Crystal record: PbTaNbO6 (Cm)

This crystal was built from PbNb2O6 (C2/m) by replacing 50% of the Nb by Ta in an ordered pattern.

The geometry is from r2SCAN (our DFT code, 500 eV cutoff) under symmetry constraints. Single-point runs followed with the hybrid HSE06 (our DFT code). Values from PBEsol (our DFT code) follow a separate relaxation.

Computing times, on virtual CPUs of a shared AMD EPYC server
Method | k-points | One run
r2SCAN (our DFT code) | 7×7×4 | 63 s on 1 CPU
PBEsol (our DFT code) | 7×7×4 | 43 s on 1 CPU
TASK (VASP) | 7×7×4 | not given
r2SCAN+rVV10 (our DFT code) | 7×7×4 | 58 s on 2 CPUs
HSE06 (our DFT code) | 4×4×2 | 38 s on 1 CPU
PBE0+SOC (our DFT code) | 4×4×2 | 2.3 min on 2 CPUs
HSE06+BSE (VASP) | 9×9×5 | not given
One run is the wall time to compute the 9-atom cell from scratch, at fixed geometry with those k-points, plus any analysis of its bands, orbitals and charges, which differs between methods. The time of a method with +BSE in its name includes its semilocal bands and screening, but not the run whose gap it borrows.

Spin-orbit coupling is left out of the properties listed below, though the crystal holds Pb. A static permittivity above about 25 can be sensitive to the pseudopotential for Ta. Programs then differ by 10 to 40%, and two that agree can share an error.

The crystal is monoclinic (Cm). Its primitive cell in POSCAR format:
PbTaNbO6
1.0
-1.9291 -5.0026 0.0045
1.9291 -5.0026 0.0045
0 3.0909 6.9357
O Ta Nb Pb
6 1 1 1
Direct
0.0131 0.0131 0.6776
0.9895 0.9895 0.331
0.299 0.299 0.4379
0.6975 0.6975 0.5648
0.3244 0.3244 0.858
0.6817 0.6817 0.1407
0.1752 0.1752 0.6166
0.8236 0.8236 0.3811
0.9961 0.9961 0.9923

At 0 K, r2SCAN finds no imaginary vibration at the zone centre.

Band gap (eV): r2SCAN gives 3.07, HSE06 gives 3.91, PBEsol gives 2.58
Formation energy (eV/atom): r2SCAN gives −2.655, PBEsol gives −2.477
Volume per atom (Å³): r2SCAN gives 14.88, PBEsol gives 14.73
Mean static permittivity: r2SCAN gives 26.9, PBEsol gives 26.5
Bulk modulus (GPa): PBEsol gives 95

In r2SCAN the gap is indirect; the valence edge is mainly O p and Pb s; the conduction edge is mainly Nb d. Excitons were added by the Bethe-Salpeter equation (HSE06+BSE, in VASP), on r2SCAN bands moved rigidly to the gap of HSE06. In tests, such excitons' binding energies lay 10 to 90% above those of published calculations. The ions are held still. In a polar crystal their screening weakens the real binding, at times severalfold if it is well under 1 eV. The equation's k-mesh and limited bands can put its refractive index 5% off, or 10% near the absorption edge. HSE06's gap is often 1 to 3 eV too narrow in a wide-gap crystal, and about 1 eV in a thin film, which puts the excitons too low by as much, and an index up to 15% too high. In HSE06+BSE, the lowest direct exciton's binding energy is 0.56 eV, the lowest bright exciton's energy is 3.60 eV and the mean refractive index at 589 nm is 2.26. The binding energy counts from the smallest direct gap, and that exciton is bright.